Mn2Co3 (R-3m)

Mn2Co3 was built from Fe2Co3 (R-3m) by replacing Fe by Mn.

Method
Structure relaxed by r2SCAN in the program VASP. Relaxed separately: PBEsol (GPAW) and the machine-learned potential PET-OMat-S.

Computing times, on virtual CPUs of a shared Intel Xeon server
Method | k-points | One run
r2SCAN (VASP) | 11×11×11 | not given
PBEsol (GPAW) | 11×11×11 | 2.5 min on 8 CPUs
PET-OMat-S | n/a | under 1 s on 1 CPU
PBEsol+DMFT (w2dynamics) | 14×14×14 | not given
One run is the wall time to compute the 5-atom cell from scratch, at fixed geometry with those k-points, plus any analysis of its bands, orbitals and charges, which differs between methods. DMFT's k-points and times are for primitive cells, which can have fewer atoms, and one run covers its bands and all the iterations of its loop.

r2SCAN tends to overstate a metal's moments. The formation energy's elemental references include antiferromagnetic fcc Mn. The density of states is a broadened average over interpolated bands, and can be 20% or more from the value at the Fermi level itself. The spins were started parallel, and another order may lie lower.

Structure
The crystal is trigonal (R-3m). Its primitive cell in POSCAR format:
Mn2Co3
1.0
0 -2.3461 4.1801
2.0318 1.1731 4.1801
-2.0318 1.1731 4.1801
Mn Co
2 3
Direct
0.3947 0.3947 0.3947
0.6053 0.6053 0.6053
0 0 0
0.1914 0.1914 0.1914
0.8086 0.8086 0.8086

Properties
Property | r2SCAN | PBEsol | PET-OMat-S
Formation energy (eV/atom) | −0.152 | 0.107 | 0.023
Spin moment per atom (μB) | 2.47 | 1.87 | n/a
Volume per atom (Å³) | 11.96 | 11.00 | 11.81
Bulk modulus (GPa) | n/a | n/a | 130
Density of states at E_F (states/eV per atom) | 0.45 | 1.30 | n/a

It has no band gap in r2SCAN, and the states at the Fermi level are mainly Co d and Mn d. Dynamical mean-field theory (PBEsol+DMFT in w2dynamics; U = 7.3 eV and J = 0.88 eV on Co d; U = 6 eV and J = 0.76 eV on Mn d) describes the paramagnet at 600 K. Such results depend on U and J. The paramagnet is a bad metal, in which d electrons of Mn scatter too strongly to form quasiparticles, so it has no mass enhancement. It has unscreened d moments of up to 3.4 μB.

Stability
At 0 K, PET-OMat-S finds no imaginary vibration in a supercell of 40 atoms.